Relaxed structures: Ga2Al3As5

In Ga2Al3As5, every As atom was replaced by P or Sb. Each began in the structure of Ga2Al3As5, and the atoms and the lattice relaxed within its symmetry.

Ga2Al3As5 (C2), relaxed in BEEF-vdW (VASP):
{"group": "C2", "cell": {"a": 12.872, "b": 5.758, "c": 9.103, "beta": 134.98}, "sites": [["Al", "2a", 0, 0.2006, 0], ["Al", "4c", 0.2001, 0.1999, 0.5998], ["As", "2b", 0, 0.9526, 0.5], ["As", "4c", 0.101, 0.4486, 0.3005], ["As", "4c", 0.1996, 0.95, 0.1012], ["Ga", "4c", 0.0999, 0.7, 0.8]]}

Ga2Al3P5 (C2), relaxed in BEEF-vdW (VASP):
{"group": "C2", "cell": {"a": 12.318, "b": 5.51, "c": 8.711, "beta": 134.98}, "sites": [["Al", "2a", 0, 0.2005, 0], ["Al", "4c", 0.2001, 0.1999, 0.5998], ["Ga", "4c", 0.1, 0.7, 0.8], ["P", "2b", 0, 0.9523, 0.5], ["P", "4c", 0.1008, 0.4488, 0.3004], ["P", "4c", 0.1996, 0.9499, 0.101]]}

Ga2Al3Sb5 (C2), relaxed in r2SCAN (VASP):
{"group": "C2", "cell": {"a": 13.784, "b": 6.165, "c": 9.747, "beta": 135.0}, "sites": [["Al", "2a", 0, 0.2006, 0], ["Al", "4c", 0.1996, 0.1999, 0.6], ["Ga", "4c", 0.1006, 0.6999, 0.8005], ["Sb", "2b", 0, 0.9471, 0.5], ["Sb", "4c", 0.0993, 0.4514, 0.2998], ["Sb", "4c", 0.2002, 0.95, 0.0992]]}

Ga2Al3Sb5 (C2), relaxed in BEEF-vdW (VASP):
{"group": "C2", "cell": {"a": 13.978, "b": 6.252, "c": 9.884, "beta": 134.98}, "sites": [["Al", "2a", 0, 0.2006, 0], ["Al", "4c", 0.1999, 0.1999, 0.5999], ["Ga", "4c", 0.1003, 0.6998, 0.8003], ["Sb", "2b", 0, 0.9501, 0.5], ["Sb", "4c", 0.1001, 0.45, 0.3001], ["Sb", "4c", 0.1998, 0.9499, 0.1002]]}

Ga2Al3P5 (C2), held on the lattice of Ga2Al3As5, relaxed in r2SCAN (VASP):
{"group": "C2", "cell": {"a": 12.684, "b": 5.674, "c": 8.969, "beta": 134.98}, "sites": [["Al", "2a", 0, 0.2005, 0], ["Al", "4c", 0.2, 0.1999, 0.6], ["Ga", "4c", 0.1002, 0.6999, 0.8], ["P", "2b", 0, 0.9508, 0.5], ["P", "4c", 0.1004, 0.4495, 0.3002], ["P", "4c", 0.1998, 0.9499, 0.1004]]}

Ga2Al3P5 (C2), held on the lattice of Ga2Al3As5, relaxed in BEEF-vdW (VASP):
{"group": "C2", "cell": {"a": 12.872, "b": 5.758, "c": 9.103, "beta": 134.98}, "sites": [["Al", "2a", 0, 0.2003, 0], ["Al", "4c", 0.2002, 0.1998, 0.5997], ["Ga", "4c", 0.0997, 0.7002, 0.7999], ["P", "2b", 0, 0.9541, 0.5], ["P", "4c", 0.1015, 0.4478, 0.3006], ["P", "4c", 0.1995, 0.95, 0.1018]]}
